Computed properties of HfMoZrTi2N5 (Cm)

HfMoZrTi2N5 was derived from Hf2ZrTi2N5 (C2/m; itself made from HfN by substitution) by replacing 50% of the Hf by Mo in an ordered pattern.

The geometry is from r2SCAN (our DFT code, 500 eV cutoff) under symmetry constraints. Values from PBEsol (our DFT code) and the machine-learned potential PET-OMAD-S follow a separate relaxation.

Computing times, on virtual CPUs of a shared Intel Xeon (Granite Rapids) server
Method | k-points | One run
r2SCAN (our DFT code) | 9×9×7 | 5.5 min on 2 CPUs
r2SCAN (VASP) | 9×9×7 | not given
PBEsol (our DFT code) | 9×9×7 | 2.8 min on 2 CPUs
r2SCAN+SOC (our DFT code) | 9×9×7 | 10 min on 4 CPUs
PET-OMAD-S | n/a | under 1 s on 1 CPU
One run is the wall time to compute the 10-atom cell from scratch, at fixed geometry with those k-points, plus any analysis of its bands, orbitals and charges, which differs between methods.

The density of states is a broadened average over interpolated bands, and can be 20% or more from the value at the Fermi level itself.

Property | r2SCAN | PBEsol | PET-OMAD-S
Formation energy (eV/atom) | −1.592 | −1.582 | −1.614
Volume per atom (Å³) | 10.65 | 10.40 | 10.41
Bulk modulus (GPa) | n/a | n/a | 260
Density of states within 0.4 eV of E_F (states/eV per atom) | 0.38 | 0.40 | n/a

It has no band gap in r2SCAN, and the states at the Fermi level are mainly Ti d and Mo d.

At 0 K, PET-OMAD-S finds no imaginary vibration in a supercell of 80 atoms.

The crystal is monoclinic (Cm). Its primitive cell in fractional coordinates:
a, b, c = 5.367, 5.367, 7.003 Å; α, β, γ = 130.16°, 130.16°, 48.29°
N 0.0984 0.0984 0.7897
N 0.4984 0.4984 0.9854
N 0.898 0.898 0.2152
N 0.3027 0.3027 0.4054
N 0.7073 0.7073 0.6097
Ti 0.7798 0.7798 0.3931
Ti 0.1869 0.1869 0.5876
Zr 0.0069 0.0069 0.0114
Mo 0.4233 0.4233 0.2102
Hf 0.5983 0.5983 0.7921